Relaxed structures: AlB2PAs2

In AlB2PAs2, one As atom in 18 was replaced by Si or S. All runs used one cell of 54 atoms, in which the atoms and the lattice relaxed.

AlB2PAs2 (Imm2), relaxed in vdW-DF3-opt2 (Quantum ESPRESSO):
{"group": "Imm2", "cell": {"a": 3.531, "b": 10.583, "c": 5.115}, "sites": [["Al", "2b", 0, 0.5, 0.7358], ["As", "4d", 0, 0.3166, 0.0267], ["B", "4d", 0, 0.165, 0.7593], ["P", "2a", 0, 0, 0.9421]]}

AlB2PAs2 (Imm2), relaxed in r2SCAN+SOC (our DFT code):
{"group": "Imm2", "cell": {"a": 3.519, "b": 10.56, "c": 5.098}, "sites": [["Al", "2a", 0, 0, 0.2636], ["As", "4d", 0, 0.1832, 0.9736], ["B", "4d", 0, 0.3343, 0.2409], ["P", "2b", 0, 0.5, 0.0573]]}

Si substituting for As in AlB2PAs2 (Imm2), 1 in 18, relaxed in r2SCAN (our DFT code):
54
Lattice="10.4981 0 0 0 10.5753 0.0037 5.249 -5.285 7.652" pbc="T T T"
P 3.504 0.003 0.3
P 6.999 -0.007 0.32
P 10.494 0.003 0.3
B 3.502 1.756 1.228
B 6.999 1.766 1.186
B 10.496 1.756 1.228
B 3.501 8.828 1.231
B 6.999 8.82 1.228
B 10.497 8.828 1.231
Al 6.999 5.221 1.298
Al 3.513 5.28 1.341
Al 10.484 5.28 1.341
As 1.75 1.942 2.419
As 5.258 1.946 2.41
As 8.739 1.946 2.41
As 1.75 8.64 2.425
As 5.25 8.637 2.429
As 8.747 8.637 2.429
P 12.248 5.291 2.848
P 5.265 5.297 2.854
P 8.733 5.297 2.854
B 5.249 3.543 3.773
B 8.749 3.543 3.773
B 12.248 3.541 3.778
B 5.247 7.036 3.781
B 8.75 7.036 3.781
B 12.248 7.038 3.781
Al 5.239 0.015 3.883
Al 8.758 0.015 3.883
Al 12.248 0.006 3.893
As 3.498 -3.337 4.975
As 6.999 -3.344 4.972
As 10.499 -3.337 4.975
As 3.5 3.355 4.973
As 6.999 3.351 4.971
As 10.498 3.355 4.973
P 6.999 0.002 5.406
P 10.499 -0.004 5.418
P 13.997 -0.004 5.418
B 6.999 -1.747 6.332
B 10.529 -1.75 6.345
B 13.967 -1.75 6.345
B 6.999 1.753 6.331
B 10.504 1.754 6.33
B 13.991 1.754 6.33
Al 6.999 5.291 6.444
Al 10.512 5.298 6.445
Al 13.983 5.298 6.445
Si 12.248 -1.979 7.499
As 5.238 -1.937 7.515
As 8.76 -1.937 7.515
As 5.246 1.941 7.527
As 8.752 1.941 7.527
As 12.248 1.931 7.54

Si substituting for As in AlB2PAs2 (Imm2), 1 in 18, relaxed in PBEsol (our DFT code):
54
Lattice="10.4236 0 0 0 10.535 0.004 5.2118 -5.2646 7.6448" pbc="T T T"
P 3.48 0.004 0.315
P 6.949 -0.007 0.339
P 10.418 0.004 0.315
B 3.477 1.752 1.228
B 6.949 1.758 1.193
B 10.421 1.752 1.228
B 3.477 8.793 1.231
B 6.949 8.782 1.231
B 10.422 8.793 1.231
Al 6.949 5.189 1.285
Al 3.491 5.259 1.335
Al 10.407 5.259 1.335
As 1.737 1.946 2.411
As 5.222 1.951 2.401
As 8.676 1.951 2.401
As 1.737 8.598 2.416
As 5.213 8.595 2.421
As 8.685 8.595 2.421
P 5.232 5.278 2.866
P 8.666 5.278 2.866
P 12.161 5.272 2.86
B 5.211 3.529 3.771
B 8.687 3.529 3.771
B 12.161 3.527 3.776
B 5.21 7.011 3.779
B 8.688 7.011 3.779
B 12.161 7.014 3.778
Al 5.201 0.018 3.875
Al 8.697 0.018 3.875
Al 12.161 0.007 3.887
As 3.475 -3.312 4.961
As 6.949 -3.32 4.96
As 10.423 -3.312 4.961
As 3.475 3.332 4.963
As 6.949 3.328 4.961
As 10.423 3.332 4.963
P 6.949 0.002 5.417
P 10.424 -0.003 5.43
P 13.898 -0.003 5.43
B 6.949 -1.742 6.329
B 10.45 -1.746 6.338
B 13.872 -1.746 6.338
B 6.949 1.747 6.328
B 10.431 1.749 6.327
B 13.891 1.749 6.327
Al 6.949 5.272 6.433
Al 10.441 5.28 6.434
Al 13.881 5.28 6.434
Si 12.161 -1.99 7.478
As 5.2 -1.94 7.5
As 8.698 -1.94 7.5
As 5.208 1.944 7.513
As 8.69 1.944 7.513
As 12.161 1.932 7.529

Si substituting for As in AlB2PAs2 (Imm2), 1 in 18, relaxed in vdW-DF3-opt2 (Quantum ESPRESSO):
54
Lattice="10.5286 0 0 0 10.5977 0.0044 5.2643 -5.2957 7.6776" pbc="T T T"
P 3.514 0.004 0.304
P 7.019 -0.007 0.323
P 10.524 0.004 0.304
B 3.512 1.753 1.231
B 7.019 1.767 1.184
B 10.526 1.753 1.231
B 7.019 8.845 1.233
B 3.511 8.854 1.235
B 10.527 8.854 1.235
Al 7.019 5.222 1.299
Al 3.524 5.291 1.349
Al 10.514 5.291 1.349
As 1.755 1.948 2.426
As 5.275 1.953 2.415
As 8.763 1.953 2.415
As 1.755 8.657 2.433
As 5.266 8.655 2.437
As 8.773 8.655 2.437
P 5.283 5.309 2.866
P 8.755 5.309 2.866
P 12.283 5.302 2.86
B 5.264 3.559 3.784
B 8.774 3.559 3.784
B 12.283 3.556 3.79
B 5.263 7.045 3.793
B 8.775 7.045 3.793
B 12.283 7.046 3.792
Al 5.254 0.017 3.899
Al 8.784 0.017 3.899
Al 12.283 0.007 3.91
As 3.508 -3.341 4.99
As 7.019 -3.348 4.987
As 10.53 -3.341 4.99
As 3.51 3.36 4.988
As 7.019 3.357 4.986
As 10.528 3.36 4.988
P 7.019 0.002 5.428
P 10.53 -0.004 5.442
P 14.037 -0.004 5.442
B 7.019 -1.743 6.353
B 10.566 -1.747 6.37
B 14.001 -1.747 6.37
B 7.019 1.75 6.352
B 10.535 1.752 6.351
B 14.031 1.752 6.351
Al 7.019 5.303 6.469
Al 10.543 5.309 6.469
Al 14.024 5.309 6.469
Si 12.283 -1.989 7.519
As 5.252 -1.942 7.539
As 8.787 -1.942 7.539
As 5.261 1.947 7.551
As 8.777 1.947 7.551
As 12.283 1.935 7.568

Si substituting for As in AlB2PAs2 (Imm2), 1 in 18, relaxed in r2SCAN+SOC (our DFT code):
54
Lattice="10.4975 0 0 0 10.5738 0.0037 5.2487 -5.2842 7.6526" pbc="T T T"
P 3.503 0.004 0.3
P 6.998 -0.007 0.319
P 10.493 0.004 0.3
B 3.501 1.756 1.228
B 6.998 1.766 1.187
B 10.495 1.756 1.228
B 3.501 8.827 1.231
B 6.998 8.819 1.228
B 10.496 8.827 1.231
Al 6.998 5.22 1.298
Al 3.513 5.28 1.341
Al 10.484 5.28 1.341
As 1.75 1.941 2.42
As 5.258 1.945 2.411
As 8.739 1.945 2.411
As 1.75 8.639 2.425
As 5.25 8.636 2.429
As 8.747 8.636 2.429
P 12.247 5.29 2.848
P 5.264 5.296 2.854
P 8.732 5.296 2.854
B 5.248 3.543 3.773
B 8.748 3.543 3.773
B 12.247 3.541 3.778
B 5.247 7.035 3.781
B 8.75 7.035 3.781
B 12.247 7.037 3.781
Al 5.239 0.015 3.883
Al 8.758 0.015 3.883
Al 12.247 0.006 3.894
As 3.498 -3.336 4.975
As 6.998 -3.344 4.972
As 10.498 -3.336 4.975
As 3.5 3.354 4.974
As 6.998 3.351 4.972
As 10.497 3.354 4.974
P 6.998 0.002 5.407
P 10.498 -0.004 5.418
P 13.996 -0.004 5.418
B 6.998 -1.747 6.333
B 10.528 -1.75 6.346
B 13.966 -1.75 6.346
B 6.998 1.753 6.332
B 10.504 1.754 6.33
B 13.991 1.754 6.33
Al 6.998 5.29 6.445
Al 10.511 5.297 6.445
Al 13.983 5.297 6.445
Si 12.247 -1.978 7.499
As 5.238 -1.936 7.515
As 8.759 -1.936 7.515
As 5.246 1.94 7.527
As 8.751 1.94 7.527
As 12.247 1.93 7.541

Si substituting for As in AlB2PAs2 (Imm2), 1 in 18, relaxed in HSE06 (our DFT code):
54
Lattice="10.4615 0 0 0 10.5474 0.0053 5.2307 -5.2699 7.6409" pbc="T T T"
P 3.491 0.004 0.305
P 6.974 -0.007 0.325
P 10.457 0.004 0.305
B 3.489 1.754 1.228
B 6.974 1.76 1.192
B 10.459 1.754 1.228
B 3.489 8.803 1.232
B 6.974 8.794 1.23
B 10.46 8.803 1.232
Al 6.974 5.202 1.294
Al 3.502 5.266 1.339
Al 10.446 5.266 1.339
As 1.744 1.943 2.413
As 5.24 1.948 2.404
As 8.709 1.948 2.404
As 1.744 8.612 2.419
As 5.232 8.61 2.423
As 8.716 8.61 2.423
P 5.248 5.285 2.857
P 8.701 5.285 2.857
P 12.205 5.278 2.85
B 5.23 3.533 3.771
B 8.718 3.533 3.771
B 12.205 3.531 3.775
B 5.229 7.021 3.779
B 8.72 7.021 3.779
B 12.205 7.022 3.778
Al 5.221 0.016 3.875
Al 8.728 0.016 3.875
Al 12.205 0.006 3.886
As 3.487 -3.322 4.962
As 6.974 -3.328 4.96
As 10.462 -3.322 4.962
As 3.488 3.342 4.964
As 6.974 3.338 4.961
As 10.461 3.342 4.964
P 6.974 0.003 5.406
P 10.462 -0.003 5.418
P 13.948 -0.003 5.418
B 6.974 -1.744 6.326
B 10.488 -1.748 6.335
B 13.922 -1.748 6.335
B 6.974 1.751 6.325
B 10.468 1.752 6.324
B 13.942 1.752 6.324
Al 6.974 5.279 6.435
Al 10.476 5.286 6.436
Al 13.934 5.286 6.436
Si 12.205 -1.979 7.484
As 5.219 -1.936 7.501
As 8.729 -1.936 7.501
As 5.228 1.942 7.513
As 8.721 1.942 7.513
As 12.205 1.931 7.528

S substituting for As in AlB2PAs2 (Imm2), 1 in 18, relaxed in r2SCAN (our DFT code):
54
Lattice="10.5614 0 0 0 10.5241 -0.0166 5.2807 -5.2741 7.6466" pbc="T T T"
P 3.519 -0.001 0.294
P 7.041 0.015 0.282
P 10.563 -0.001 0.294
B 3.517 1.741 1.225
B 10.564 1.741 1.225
B 7.041 1.762 1.244
B 3.519 8.783 1.216
B 7.041 8.782 1.223
B 10.563 8.783 1.216
Al 7.041 5.214 1.306
Al 3.509 5.271 1.338
Al 10.573 5.271 1.338
As 1.76 1.927 2.411
As 5.277 1.931 2.404
As 8.804 1.931 2.404
As 1.76 8.595 2.399
As 5.279 8.593 2.396
As 8.803 8.593 2.396
P 5.284 5.24 2.814
P 8.798 5.24 2.814
P 12.322 5.262 2.845
B 5.28 3.511 3.771
B 8.802 3.511 3.771
B 12.322 3.515 3.774
B 5.293 6.996 3.751
B 8.789 6.996 3.751
B 12.322 7.011 3.771
Al 5.282 -0.009 3.89
Al 8.799 -0.009 3.89
Al 12.322 -0.002 3.889
As 3.521 -3.345 4.966
As 7.041 -3.348 4.958
As 10.561 -3.345 4.966
As 3.52 3.321 4.951
As 7.041 3.325 4.951
As 10.562 3.321 4.951
P 7.041 -0.005 5.384
P 10.567 -0.009 5.397
P 14.076 -0.009 5.397
B 7.041 -1.749 6.309
B 10.488 -1.737 6.303
B 14.156 -1.737 6.303
B 7.041 1.737 6.319
B 10.556 1.736 6.322
B 14.087 1.736 6.322
Al 7.041 5.253 6.427
Al 10.556 5.25 6.427
Al 14.088 5.25 6.427
S 12.322 -1.974 7.517
As 5.292 -1.935 7.515
As 8.79 -1.935 7.515
As 5.284 1.919 7.502
As 8.797 1.919 7.502
As 12.322 1.901 7.497

S substituting for As in AlB2PAs2 (Imm2), 1 in 18, relaxed in PBEsol (our DFT code):
54
Lattice="10.4823 0 0 0 10.4855 -0.007 5.2412 -5.2479 7.629" pbc="T T T"
P 3.492 -0.002 0.308
P 6.988 0.017 0.287
P 10.484 -0.002 0.308
B 3.491 1.735 1.225
B 10.485 1.735 1.225
B 6.988 1.766 1.221
B 3.492 8.749 1.223
B 10.484 8.749 1.223
B 6.988 8.757 1.23
Al 6.988 5.217 1.318
Al 3.482 5.252 1.336
Al 10.495 5.252 1.336
As 1.747 1.931 2.399
As 5.239 1.941 2.389
As 8.737 1.941 2.389
As 1.747 8.552 2.395
As 5.238 8.557 2.393
As 8.738 8.557 2.393
P 5.239 5.229 2.835
P 8.737 5.229 2.835
P 12.229 5.24 2.857
B 5.242 3.5 3.768
B 8.735 3.5 3.768
B 12.229 3.499 3.77
B 5.251 6.98 3.757
B 8.726 6.98 3.757
B 12.229 6.981 3.767
Al 5.24 -0.006 3.881
Al 8.736 -0.006 3.881
Al 12.229 -0.001 3.874
As 3.487 -3.321 4.949
As 6.988 -3.316 4.942
As 10.49 -3.321 4.949
As 3.495 3.297 4.935
As 6.988 3.308 4.938
As 10.482 3.297 4.935
P 6.988 0.004 5.389
P 10.495 -0.008 5.407
P 13.964 -0.008 5.407
B 6.988 -1.734 6.297
B 10.467 -1.737 6.315
B 13.992 -1.737 6.315
B 6.988 1.739 6.31
B 10.478 1.733 6.315
B 13.981 1.733 6.315
Al 6.988 5.239 6.417
Al 10.472 5.228 6.412
Al 13.987 5.228 6.412
S 12.229 -1.957 7.484
As 5.241 -1.934 7.496
As 8.735 -1.934 7.496
As 5.244 1.93 7.483
As 8.732 1.93 7.483
As 12.229 1.921 7.479

S substituting for As in AlB2PAs2 (Imm2), 1 in 18, relaxed in vdW-DF3-opt2 (Quantum ESPRESSO):
54
Lattice="10.5855 0 0 0 10.5465 -0.0175 5.2927 -5.286 7.6742" pbc="T T T"
P 3.527 -0.002 0.298
P 7.057 0.016 0.284
P 10.587 -0.002 0.298
B 3.526 1.737 1.228
B 10.588 1.737 1.228
B 7.057 1.764 1.237
B 3.527 8.808 1.219
B 7.057 8.811 1.226
B 10.587 8.808 1.219
Al 7.057 5.232 1.315
Al 3.516 5.283 1.345
Al 10.598 5.283 1.345
As 1.764 1.932 2.417
As 5.29 1.939 2.408
As 8.824 1.939 2.408
As 1.764 8.61 2.405
As 5.29 8.61 2.402
As 8.824 8.61 2.402
P 5.294 5.252 2.829
P 8.82 5.252 2.829
P 12.35 5.271 2.857
B 5.293 3.525 3.783
B 8.821 3.525 3.783
B 12.35 3.528 3.785
B 5.304 7.006 3.764
B 8.81 7.006 3.764
B 12.35 7.016 3.781
Al 5.293 -0.008 3.907
Al 8.821 -0.008 3.907
Al 12.35 -0.002 3.903
As 3.526 -3.353 4.983
As 7.057 -3.352 4.975
As 10.588 -3.353 4.983
As 3.529 3.323 4.965
As 7.057 3.329 4.966
As 10.585 3.323 4.965
P 7.057 -0.005 5.406
P 10.594 -0.012 5.421
P 14.105 -0.012 5.421
B 7.057 -1.745 6.33
B 10.538 -1.738 6.335
B 14.161 -1.738 6.335
B 7.057 1.734 6.339
B 10.58 1.731 6.343
B 14.119 1.731 6.343
Al 7.057 5.264 6.452
Al 10.578 5.258 6.45
Al 14.121 5.258 6.45
S 12.35 -1.979 7.534
As 5.299 -1.943 7.542
As 8.815 -1.943 7.542
As 5.296 1.925 7.526
As 8.818 1.925 7.526
As 12.35 1.91 7.521

S substituting for As in AlB2PAs2 (Imm2), 1 in 18, relaxed in r2SCAN+SOC (our DFT code):
54
Lattice="10.5747 0 0 0 10.5224 -0.0084 5.2874 -5.2674 7.6352" pbc="T T T"
P 3.523 0 0.293
P 7.05 0.017 0.278
P 10.577 0 0.293
B 3.521 1.742 1.226
B 10.579 1.742 1.226
B 7.05 1.767 1.239
B 3.523 8.782 1.223
B 7.05 8.783 1.228
B 10.576 8.782 1.223
Al 7.05 5.211 1.308
Al 3.513 5.27 1.342
Al 10.587 5.27 1.342
As 1.762 1.928 2.411
As 5.285 1.933 2.401
As 8.815 1.933 2.401
As 1.762 8.596 2.405
As 5.286 8.595 2.4
As 8.814 8.595 2.4
P 5.291 5.242 2.814
P 8.808 5.242 2.814
P 12.337 5.265 2.847
B 5.287 3.513 3.77
B 8.813 3.513 3.77
B 12.337 3.517 3.774
B 5.3 6.997 3.752
B 8.8 6.997 3.752
B 12.337 7.013 3.776
Al 5.29 -0.007 3.886
Al 8.81 -0.007 3.886
Al 12.337 -0.001 3.888
As 7.05 -3.342 4.95
As 3.525 3.325 4.949
As 7.05 3.328 4.948
As 10.574 3.325 4.949
As 3.529 -3.34 4.959
As 10.571 -3.34 4.959
P 7.05 0 5.379
P 10.579 -0.005 5.392
P 14.095 -0.005 5.392
B 7.05 -1.745 6.303
B 10.49 -1.735 6.297
B 14.184 -1.735 6.297
B 7.05 1.741 6.315
B 10.569 1.74 6.318
B 14.105 1.74 6.318
Al 7.05 5.256 6.425
Al 10.568 5.253 6.425
Al 14.107 5.253 6.425
S 12.337 -1.965 7.508
As 5.302 -1.929 7.506
As 8.798 -1.929 7.506
As 5.291 1.925 7.497
As 8.808 1.925 7.497
As 12.337 1.907 7.491

S substituting for As in AlB2PAs2 (Imm2), 1 in 18, relaxed in HSE06 (our DFT code):
54
Lattice="10.5086 0 0 0 10.4982 -0.0021 5.2543 -5.2506 7.6293" pbc="T T T"
P 3.501 -0.001 0.299
P 7.006 0.018 0.282
P 10.51 -0.001 0.299
B 3.5 1.738 1.227
B 10.511 1.738 1.227
B 7.006 1.766 1.23
B 3.501 8.759 1.228
B 7.006 8.765 1.235
B 10.51 8.759 1.228
Al 7.006 5.22 1.321
Al 3.492 5.258 1.341
Al 10.52 5.258 1.341
As 1.751 1.93 2.405
As 5.252 1.938 2.396
As 8.76 1.938 2.396
As 1.751 8.57 2.403
As 5.252 8.572 2.401
As 8.76 8.572 2.401
P 5.254 5.236 2.829
P 8.757 5.236 2.829
P 12.26 5.25 2.852
B 5.255 3.505 3.771
B 8.757 3.505 3.771
B 12.26 3.506 3.773
B 5.264 6.989 3.761
B 8.747 6.989 3.761
B 12.26 6.993 3.773
Al 5.255 -0.006 3.884
Al 8.756 -0.006 3.884
Al 12.26 0 3.879
As 7.006 -3.323 4.945
As 3.503 3.311 4.943
As 7.006 3.319 4.944
As 10.508 3.311 4.943
As 3.498 -3.326 4.951
As 10.514 -3.326 4.951
P 7.006 0.006 5.384
P 10.519 -0.002 5.399
P 14 -0.002 5.399
B 7.006 -1.736 6.3
B 10.478 -1.735 6.309
B 14.042 -1.735 6.309
B 7.006 1.744 6.314
B 10.504 1.74 6.318
B 14.016 1.74 6.318
Al 7.006 5.247 6.423
Al 10.5 5.239 6.42
Al 14.02 5.239 6.42
As 5.257 -1.927 7.501
As 8.754 -1.927 7.501
S 12.26 -1.949 7.49
As 5.258 1.931 7.49
As 8.754 1.931 7.49
As 12.26 1.92 7.485
